Relaxed structures: AcAuAsH

One point defect at a time was put into AcAuAsH: Ac vacancy; Au interstitial. The perfect cell has 32 atoms. Its lattice was held, and the atoms relaxed.

A neutral Ac vacancy in AcAuAsH (P3m1), 32-atom cell, relaxed in r2SCAN:
{"group": "P3m1", "cell": {"a": 8.917, "c": 9.355}, "sites": [["Ac", "1b", "1/3", "2/3", 0.0003], ["Ac", "3d", 0.3296, 0.1648, 0.0007], ["Ac", "3d", 0.3327, 0.1664, 0.5011], ["As", "1c", "2/3", "1/3", 0.2206], ["As", "1c", "2/3", "1/3", 0.7149], ["As", "3d", 0.1663, 0.3327, 0.72], ["As", "3d", 0.1664, 0.3329, 0.2116], ["Au", "1a", 0, 0, 0.2722], ["Au", "1a", 0, 0, 0.7689], ["Au", "3d", 0.0005, 0.5003, 0.7646], ["Au", "3d", 0.0116, 0.5058, 0.2736], ["H", "1a", 0, 0, 0.4658], ["H", "1a", 0, 0, 0.9723], ["H", "3d", 0.5022, 0.0043, 0.4603], ["H", "3d", 0.5024, 0.0048, 0.9637]]}

A neutral Ac vacancy in AcAuAsH (P3m1), 32-atom cell, relaxed in PBEsol:
{"group": "P3m1", "cell": {"a": 8.842, "c": 9.118}, "sites": [["Ac", "1b", "1/3", "2/3", 0.9985], ["Ac", "3d", 0.3312, 0.1656, 0.9992], ["Ac", "3d", 0.3324, 0.1662, 0.4994], ["As", "1c", "2/3", "1/3", 0.2213], ["As", "1c", "2/3", "1/3", 0.716], ["As", "3d", 0.1666, 0.3332, 0.2127], ["As", "3d", 0.1667, 0.3333, 0.7174], ["Au", "1a", 0, 0, 0.268], ["Au", "1a", 0, 0, 0.7691], ["Au", "3d", 0.0008, 0.5004, 0.7622], ["Au", "3d", 0.0089, 0.5044, 0.272], ["H", "1a", 0, 0, 0.4681], ["H", "1a", 0, 0, 0.9738], ["H", "3d", 0.0021, 0.5011, 0.4655], ["H", "3d", 0.502, 0.0039, 0.9671]]}

A neutral Au interstitial in AcAuAsH (P3m1), 32-atom cell, relaxed in r2SCAN:
{"group": "P3m1", "cell": {"a": 8.917, "c": 9.355}, "sites": [["Ac", "1c", "2/3", "1/3", 0.0101], ["Ac", "1c", "2/3", "1/3", 0.5116], ["Ac", "3d", 0.1702, 0.3404, 0.5039], ["Ac", "3d", 0.1842, 0.3683, 0.0155], ["As", "1a", 0, 0, 0.2154], ["As", "1a", 0, 0, 0.6729], ["As", "3d", 0.0005, 0.5002, 0.7348], ["As", "3d", 0.5019, 0.0039, 0.2368], ["Au", "1a", 0, 0, 0.9332], ["Au", "1b", "1/3", "2/3", 0.2794], ["Au", "1b", "1/3", "2/3", 0.7414], ["Au", "3d", 0.3253, 0.1627, 0.2784], ["Au", "3d", 0.3316, 0.1658, 0.7802], ["H", "1b", "1/3", "2/3", 0.4773], ["H", "1b", "1/3", "2/3", 0.9749], ["H", "3d", 0.3355, 0.1678, 0.4754], ["H", "3d", 0.3397, 0.1698, 0.9737]]}

A neutral Au interstitial in AcAuAsH (P3m1), 32-atom cell, relaxed in PBEsol:
{"group": "P3m1", "cell": {"a": 8.842, "c": 9.118}, "sites": [["Ac", "1c", "2/3", "1/3", 0.0076], ["Ac", "1c", "2/3", "1/3", 0.511], ["Ac", "3d", 0.1699, 0.3399, 0.5013], ["Ac", "3d", 0.1845, 0.3691, 0.0129], ["As", "1a", 0, 0, 0.2218], ["As", "1a", 0, 0, 0.6698], ["As", "3d", 0.5002, 0.0003, 0.7372], ["As", "3d", 0.5017, 0.0035, 0.2379], ["Au", "1a", 0, 0, 0.9362], ["Au", "1b", "1/3", "2/3", 0.2788], ["Au", "1b", "1/3", "2/3", 0.7392], ["Au", "3d", 0.3285, 0.1642, 0.7767], ["Au", "3d", 0.3288, 0.1644, 0.2757], ["H", "1b", "1/3", "2/3", 0.4828], ["H", "1b", "1/3", "2/3", 0.9735], ["H", "3d", 0.3346, 0.1673, 0.4793], ["H", "3d", 0.3367, 0.1684, 0.9764]]}
